Relaxed structures: Ta3NbSi4C8

The amount of Sb in Ta3NbSi4C8 was varied, by putting it in place of one Si atom (site 4 of 4) in cells of 48 and 16 atoms. In each cell the atoms and the lattice relaxed.

Sb substituting for Si (site 4 of 4) in Ta3NbSi4C8 (P3m1), 8.33% Sb, relaxed in r2SCAN (VASP):
{"group": "P31m", "cell": {"a": 5.586, "c": 22.124}, "sites": [["C", "1a", 0, 0, 0.2547], ["C", "1a", 0, 0, 0.492], ["C", "1a", 0, 0, 0.7645], ["C", "1a", 0, 0, 0.9895], ["C", "2b", "1/3", "2/3", 0.2462], ["C", "2b", "1/3", "2/3", 0.4939], ["C", "2b", "1/3", "2/3", 0.7646], ["C", "2b", "1/3", "2/3", 0.9886], ["C", "3c", 0, 0.3336, 0.6306], ["C", "3c", 0, 0.3655, 0.1279], ["C", "3c", 0, 0.6629, 0.3603], ["C", "3c", 0, 0.6669, 0.8766], ["Nb", "3c", 0, 0.3317, 0.5349], ["Sb", "1a", 0, 0, 0.1569], ["Si", "1a", 0, 0, 0.9026], ["Si", "2b", "1/3", "2/3", 0.1586], ["Si", "2b", "1/3", "2/3", 0.902], ["Si", "3c", 0, 0.6615, 0.2764], ["Si", "3c", 0, 0.667, 0.789], ["Ta", "1a", 0, 0, 0.4003], ["Ta", "1a", 0, 0, 0.6658], ["Ta", "2b", "1/3", "2/3", 0.4023], ["Ta", "2b", "1/3", "2/3", 0.666], ["Ta", "3c", 0, 0.3355, 0.0286]]}

Sb substituting for Si (site 4 of 4) in Ta3NbSi4C8 (P3m1), 8.33% Sb, relaxed in PBE (VASP):
{"group": "P31m", "cell": {"a": 5.604, "c": 22.229}, "sites": [["C", "1a", 0, 0, 0.2553], ["C", "1a", 0, 0, 0.492], ["C", "1a", 0, 0, 0.7644], ["C", "1a", 0, 0, 0.9893], ["C", "2b", "1/3", "2/3", 0.2462], ["C", "2b", "1/3", "2/3", 0.4942], ["C", "2b", "1/3", "2/3", 0.7645], ["C", "2b", "1/3", "2/3", 0.9885], ["C", "3c", 0, 0.3335, 0.6306], ["C", "3c", 0, 0.3665, 0.1274], ["C", "3c", 0, 0.6624, 0.3605], ["C", "3c", 0, 0.6668, 0.8765], ["Nb", "3c", 0, 0.3315, 0.5353], ["Sb", "1a", 0, 0, 0.157], ["Si", "1a", 0, 0, 0.9023], ["Si", "2b", "1/3", "2/3", 0.1584], ["Si", "2b", "1/3", "2/3", 0.9018], ["Si", "3c", 0, 0.6612, 0.2764], ["Si", "3c", 0, 0.667, 0.7888], ["Ta", "1a", 0, 0, 0.4004], ["Ta", "1a", 0, 0, 0.6659], ["Ta", "2b", "1/3", "2/3", 0.4027], ["Ta", "2b", "1/3", "2/3", 0.6661], ["Ta", "3c", 0, 0.3352, 0.0287]]}

Sb substituting for Si (site 4 of 4) in Ta3NbSi4C8 (P3m1), 25% Sb, relaxed in r2SCAN (VASP):
16
Lattice="3.2723 0 0 -1.6361 -2.8339 0 0 0 -23.4949" pbc="T T T"
C 1.636 -0.945 -22.733
Si 1.636 -0.945 -20.832
C 0 -1.889 -20.26
Si 0 -1.889 -18.334
C 1.636 -0.945 -17.787
Ta 1.636 -0.945 -15.618
C 0 0 -14.892
Nb 0 0 -12.766
C 1.636 -0.945 -11.926
Ta 1.636 -0.945 -9.823
C 0 -1.889 -9.136
Si 0 -1.889 -7.181
C 1.636 -0.945 -6.921
Sb 1.636 -0.945 -3.286
C 0 0 -2.172
Ta 0 0 -0.117

Sb substituting for Si (site 4 of 4) in Ta3NbSi4C8 (P3m1), 25% Sb, relaxed in PBE (VASP):
16
Lattice="3.2803 0 0 -1.6402 -2.8409 0 0 0 -23.417" pbc="T T T"
C 1.64 -0.947 -22.71
Si 1.64 -0.947 -20.797
C 0 -1.894 -20.225
Si 0 -1.894 -18.288
C 1.64 -0.947 -17.74
Ta 1.64 -0.947 -15.564
C 0 0 -14.833
Nb 0 0 -12.708
C 1.64 -0.947 -11.855
Ta 1.64 -0.947 -9.756
C 0 -1.894 -9.024
Si 0 -1.894 -7.071
C 1.64 -0.947 -6.778
Sb 1.64 -0.947 -3.373
C 0 0 -2.238
Ta 0 0 -0.183
